Relaxed structures: HgGa2S2Se2

Hydrostatic pressure was applied to HgGa2S2Se2. The atoms and the lattice relaxed at each pressure.

HgGa2S2Se2 (C2), at 1 GPa, relaxed in r2SCAN (doubtful: two programs disagree under PBEsol):
{"group": "C2", "cell": {"a": 7.898, "b": 10.463, "c": 5.607, "beta": 133.7}, "sites": [["Ga", "2a", 0, 0.4968, 0], ["Ga", "2b", 0, 0.2551, 0.5], ["Hg", "2a", 0, 0.9992, 0], ["S", "4c", 0.2238, 0.3636, 0.9899], ["Se", "4c", 0.2175, 0.6413, 0.4624]]}

HgGa2S2Se2 (C2), at 1 GPa, relaxed in PBEsol (doubtful: two programs disagree under PBEsol):
{"group": "C2", "cell": {"a": 7.78, "b": 10.429, "c": 5.525, "beta": 133.66}, "sites": [["Ga", "2a", 0, 0.4975, 0], ["Ga", "2b", 0, 0.2547, 0.5], ["Hg", "2a", 0, 0.9985, 0], ["S", "4c", 0.2306, 0.3616, 0.001], ["Se", "4c", 0.2125, 0.6436, 0.466]]}

HgGa2S2Se2 (C2), at 2 GPa, relaxed in r2SCAN (doubtful: two programs disagree under PBEsol):
{"group": "C2", "cell": {"a": 7.843, "b": 10.401, "c": 5.565, "beta": 133.73}, "sites": [["Ga", "2a", 0, 0.4971, 0], ["Ga", "2b", 0, 0.2549, 0.5], ["Hg", "2a", 0, 0.9988, 0], ["S", "4c", 0.2263, 0.3627, 0.9946], ["Se", "4c", 0.2154, 0.6425, 0.463]]}

HgGa2S2Se2 (C2), at 2 GPa, relaxed in PBEsol (doubtful: two programs disagree under PBEsol):
{"group": "C2", "cell": {"a": 7.725, "b": 10.364, "c": 5.482, "beta": 133.7}, "sites": [["Ga", "2a", 0, 0.4977, 0], ["Ga", "2b", 0, 0.2545, 0.5], ["Hg", "2a", 0, 0.9981, 0], ["S", "4c", 0.2332, 0.3605, 0.0061], ["Se", "4c", 0.2101, 0.6448, 0.4664]]}

HgGa2S2Se2 (C2), at 3 GPa, relaxed in r2SCAN (doubtful: two programs disagree under PBEsol):
{"group": "C2", "cell": {"a": 7.793, "b": 10.345, "c": 5.526, "beta": 133.77}, "sites": [["Ga", "2a", 0, 0.4973, 0], ["Ga", "2b", 0, 0.2547, 0.5], ["Hg", "2a", 0, 0.9985, 0], ["S", "4c", 0.2285, 0.3618, 0.9989], ["Se", "4c", 0.2135, 0.6435, 0.4634]]}

HgGa2S2Se2 (C2), at 3 GPa, relaxed in PBEsol (doubtful: two programs disagree under PBEsol):
{"group": "C2", "cell": {"a": 7.675, "b": 10.311, "c": 5.443, "beta": 133.75}, "sites": [["Ga", "2a", 0, 0.4979, 0], ["Ga", "2b", 0, 0.2543, 0.5], ["Hg", "2a", 0, 0.9978, 0], ["S", "4c", 0.2356, 0.3597, 0.0108], ["Se", "4c", 0.208, 0.6459, 0.4668]]}
